Relaxed structures: WB2

In WB2, one B atom in 32 (site 2 of 3) was replaced by Al or Ga. All runs used one cell of 48 atoms, in which the atoms and the lattice relaxed.

WB2 (P63/mmc), relaxed in vdW-DF3-opt1 (Quantum ESPRESSO):
{"group": "P6_3/mmc", "cell": {"a": 3.005, "c": 14.0}, "sites": [["B", "2b", 0, 0, 0.25], ["B", "2c", "1/3", "2/3", 0.25], ["B", "4f", "1/3", "2/3", 0.0231], ["W", "4f", "1/3", "2/3", 0.635]]}

Al substituting for B (site 2 of 3) in WB2 (P63/mmc), 1 in 32, relaxed in r2SCAN (our DFT code):
{"group": "P-6m2", "cell": {"a": 6.088, "c": 14.011}, "sites": [["Al", "1a", 0, 0, 0], ["B", "1c", "1/3", "2/3", 0], ["B", "1d", "1/3", "2/3", 0.5], ["B", "1f", "2/3", "1/3", 0.5], ["B", "2g", 0, 0, 0.2285], ["B", "2i", "2/3", "1/3", 0.2756], ["B", "3j", 0.0022, 0.5011, 0], ["B", "3j", 0.3632, 0.1816, 0], ["B", "3k", 0.1667, 0.3334, 0.5], ["B", "3k", 0.3332, 0.1666, 0.5], ["B", "6n", 0.0008, 0.5004, 0.2294], ["B", "6n", 0.1665, 0.3331, 0.2753], ["W", "2g", 0, 0, 0.3866], ["W", "2i", "2/3", "1/3", 0.1179], ["W", "6n", 0.0002, 0.5001, 0.3875], ["W", "6n", 0.1733, 0.3467, 0.118]]}

Al substituting for B (site 2 of 3) in WB2 (P63/mmc), 1 in 32, relaxed in PBEsol (our DFT code):
{"group": "P-6m2", "cell": {"a": 6.066, "c": 13.996}, "sites": [["Al", "1a", 0, 0, 0], ["B", "1c", "1/3", "2/3", 0], ["B", "1d", "1/3", "2/3", 0.5], ["B", "1f", "2/3", "1/3", 0.5], ["B", "2g", 0, 0, 0.2283], ["B", "2i", "2/3", "1/3", 0.2758], ["B", "3j", 0.0027, 0.5014, 0], ["B", "3j", 0.3637, 0.1818, 0], ["B", "3k", 0.1667, 0.3333, 0.5], ["B", "3k", 0.3331, 0.1666, 0.5], ["B", "6n", 0.0007, 0.5004, 0.2294], ["B", "6n", 0.1665, 0.3331, 0.2755], ["W", "2g", 0, 0, 0.3866], ["W", "2i", "2/3", "1/3", 0.1181], ["W", "6n", 0.0002, 0.5001, 0.3875], ["W", "6n", 0.1735, 0.347, 0.1183]]}

Al substituting for B (site 2 of 3) in WB2 (P63/mmc), 1 in 32, relaxed in vdW-DF3-opt1 (Quantum ESPRESSO):
{"group": "P-6m2", "cell": {"a": 6.069, "c": 14.076}, "sites": [["Al", "1a", 0, 0, 0], ["B", "1c", "1/3", "2/3", 0], ["B", "1d", "1/3", "2/3", 0.5], ["B", "1f", "2/3", "1/3", 0.5], ["B", "2g", 0, 0, 0.2286], ["B", "2i", "2/3", "1/3", 0.2756], ["B", "3j", 0.0024, 0.5012, 0], ["B", "3j", 0.3641, 0.182, 0], ["B", "3k", 0.1667, 0.3333, 0.5], ["B", "3k", 0.3332, 0.1666, 0.5], ["B", "6n", 0.0006, 0.5003, 0.2298], ["B", "6n", 0.1665, 0.333, 0.2753], ["W", "2g", 0, 0, 0.3861], ["W", "2i", "2/3", "1/3", 0.1188], ["W", "6n", 0.0002, 0.5001, 0.387], ["W", "6n", 0.1734, 0.3468, 0.119]]}

Al substituting for B (site 2 of 3) in WB2 (P63/mmc), 1 in 32, relaxed in HSE06 (our DFT code):
{"group": "P-6m2", "cell": {"a": 6.074, "c": 13.957}, "sites": [["Al", "1a", 0, 0, 0], ["B", "1c", "1/3", "2/3", 0], ["B", "1d", "1/3", "2/3", 0.5], ["B", "1f", "2/3", "1/3", 0.5], ["B", "2g", 0, 0, 0.2281], ["B", "2i", "2/3", "1/3", 0.2758], ["B", "3j", 0.0023, 0.5011, 0], ["B", "3j", 0.3629, 0.1814, 0], ["B", "3k", 0.1667, 0.3334, 0.5], ["B", "3k", 0.3332, 0.1666, 0.5], ["B", "6n", 0.001, 0.5005, 0.2291], ["B", "6n", 0.1666, 0.3332, 0.2756], ["W", "2g", 0, 0, 0.3865], ["W", "2i", "2/3", "1/3", 0.1176], ["W", "6n", 0.0004, 0.5002, 0.3876], ["W", "6n", 0.1733, 0.3465, 0.1177]]}

Ga substituting for B (site 2 of 3) in WB2 (P63/mmc), 1 in 32, relaxed in r2SCAN (our DFT code):
{"group": "P-6m2", "cell": {"a": 6.077, "c": 14.075}, "sites": [["B", "1c", "1/3", "2/3", 0], ["B", "1d", "1/3", "2/3", 0.5], ["B", "1f", "2/3", "1/3", 0.5], ["B", "2g", 0, 0, 0.2292], ["B", "2i", "2/3", "1/3", 0.276], ["B", "3j", 0.0022, 0.5011, 0], ["B", "3j", 0.3638, 0.1819, 0], ["B", "3k", 0.1666, 0.3332, 0.5], ["B", "3k", 0.3331, 0.1666, 0.5], ["B", "6n", 0.0012, 0.5006, 0.23], ["B", "6n", 0.1666, 0.3331, 0.2757], ["Ga", "1a", 0, 0, 0], ["W", "2g", 0, 0, 0.3868], ["W", "2i", "2/3", "1/3", 0.1187], ["W", "6n", 0.1751, 0.3503, 0.1201], ["W", "6n", 0.5001, 0.0002, 0.3877]]}

Ga substituting for B (site 2 of 3) in WB2 (P63/mmc), 1 in 32, relaxed in PBEsol (our DFT code):
{"group": "P-6m2", "cell": {"a": 6.056, "c": 14.051}, "sites": [["B", "1c", "1/3", "2/3", 0], ["B", "1d", "1/3", "2/3", 0.5], ["B", "1f", "2/3", "1/3", 0.5], ["B", "2g", 0, 0, 0.2289], ["B", "2i", "2/3", "1/3", 0.2761], ["B", "3j", 0.0028, 0.5014, 0], ["B", "3j", 0.3641, 0.1821, 0], ["B", "3k", 0.1666, 0.3332, 0.5], ["B", "3k", 0.3331, 0.1666, 0.5], ["B", "6n", 0.0011, 0.5006, 0.23], ["B", "6n", 0.1665, 0.3331, 0.2758], ["Ga", "1a", 0, 0, 0], ["W", "2g", 0, 0, 0.3868], ["W", "2i", "2/3", "1/3", 0.1187], ["W", "6n", 0.175, 0.3501, 0.12], ["W", "6n", 0.5001, 0.0002, 0.3877]]}

Ga substituting for B (site 2 of 3) in WB2 (P63/mmc), 1 in 32, relaxed in vdW-DF3-opt1 (Quantum ESPRESSO):
{"group": "P-6m2", "cell": {"a": 6.059, "c": 14.132}, "sites": [["B", "1c", "1/3", "2/3", 0], ["B", "1d", "1/3", "2/3", 0.5], ["B", "1f", "2/3", "1/3", 0.5], ["B", "2g", 0, 0, 0.2293], ["B", "2i", "2/3", "1/3", 0.2759], ["B", "3j", 0.0025, 0.5013, 0], ["B", "3j", 0.3647, 0.1824, 0], ["B", "3k", 0.1666, 0.3332, 0.5], ["B", "3k", 0.3331, 0.1666, 0.5], ["B", "6n", 0.001, 0.5005, 0.2303], ["B", "6n", 0.1665, 0.333, 0.2756], ["Ga", "1a", 0, 0, 0], ["W", "2g", 0, 0, 0.3863], ["W", "2i", "2/3", "1/3", 0.1195], ["W", "6n", 0.175, 0.35, 0.1208], ["W", "6n", 0.5001, 0.0002, 0.3872]]}

Ga substituting for B (site 2 of 3) in WB2 (P63/mmc), 1 in 32, relaxed in HSE06 (our DFT code):
{"group": "P-6m2", "cell": {"a": 6.067, "c": 14.009}, "sites": [["B", "1c", "1/3", "2/3", 0], ["B", "1d", "1/3", "2/3", 0.5], ["B", "1f", "2/3", "1/3", 0.5], ["B", "2g", 0, 0, 0.2289], ["B", "2i", "2/3", "1/3", 0.2762], ["B", "3j", 0.0023, 0.5012, 0], ["B", "3j", 0.3639, 0.1819, 0], ["B", "3k", 0.1666, 0.3332, 0.5], ["B", "3k", 0.3331, 0.1666, 0.5], ["B", "6n", 0.0015, 0.5008, 0.2296], ["B", "6n", 0.1666, 0.3333, 0.2758], ["Ga", "1a", 0, 0, 0], ["W", "2g", 0, 0, 0.3868], ["W", "2i", "2/3", "1/3", 0.1181], ["W", "6n", 0, 0.5, 0.3878], ["W", "6n", 0.1753, 0.3506, 0.1196]]}
